Y3Ni2O6 (I4/mmm)

Y3Ni2O6 was derived from La3Ni2O6 (I4/mmm) by replacing La by Ce, then replacing Ce by Y.

VASP relaxed the cell in PBEsol, with PBE PAW potentials (O, Ni, Y_sv), a 520 eV cutoff, Gaussian smearing of 0.1 eV. That geometry also served for the hybrid HSE06 (our DFT code) and PBEsol+U (our DFT code; an effective U of 4.5 eV on Ce f and 5.3 eV on Ni d (orthogonalised atomic orbitals)).

Computing times, on virtual CPUs of a shared AMD EPYC server
Method | k-points | One run
PBEsol (VASP) | 7×7×7 | not given
PBEsol+U (our DFT code) | 7×7×7 | 83 s on 1 CPU
r2SCAN (our DFT code) | 7×7×7 | 34 s on 1 CPU
TM (VASP) | 7×7×7 | not given
HSE06 (our DFT code) | 7×7×7 | 5.6 min on 8 CPUs
One run is the wall time to compute the 11-atom cell from scratch, at fixed geometry with those k-points, plus any analysis of its bands, orbitals and charges, which differs between methods.

A machine-learned potential finds that this structure, once disturbed, distorts and gains at least 35 meV per atom. The properties listed below are for a state with no moment on Ni. HSE06 tends to make a metal's bands too wide and its moments too large, so a GGA is often nearer to measurement. The density of states is a broadened average over interpolated bands, and can be 20% or more from the value at the Fermi level itself.

Formation energy (eV/atom): PBEsol gives −2.675
Volume per atom (Å³): PBEsol gives 11.64
Density of states within 0.4 eV of E_F (states/eV per atom): PBEsol gives 0.32, HSE06 gives 0.15, PBEsol+U gives 0.18

It has no band gap in PBEsol, and the states at the Fermi level are mainly Ni d. It has none in HSE06 either. The machine-learned potential MACE-MPA-0 disagrees on the volume per atom, giving 12.49 Å³.

At 0 K, r2SCAN in our DFT code finds no imaginary vibration at the zone centre, though the machine-learned potential MACE-MPA-0 finds it unstable, with imaginary vibration in a supercell of 44 atoms (down to 188i cm⁻¹).

data_Y3Ni2O6
_symmetry_space_group_name_H-M 'I4/mmm'
_symmetry_Int_Tables_number 139
_cell_length_a 3.789
_cell_length_b 3.789
_cell_length_c 17.847
_cell_angle_alpha 90
_cell_angle_beta 90
_cell_angle_gamma 90
loop_
_atom_site_label
_atom_site_fract_x
_atom_site_fract_y
_atom_site_fract_z
O1 0 0.5 0.25
O2 0 0.5 0.0846
Ni1 0 0 0.4225
Y1 0 0 0
Y2 0 0 0.1862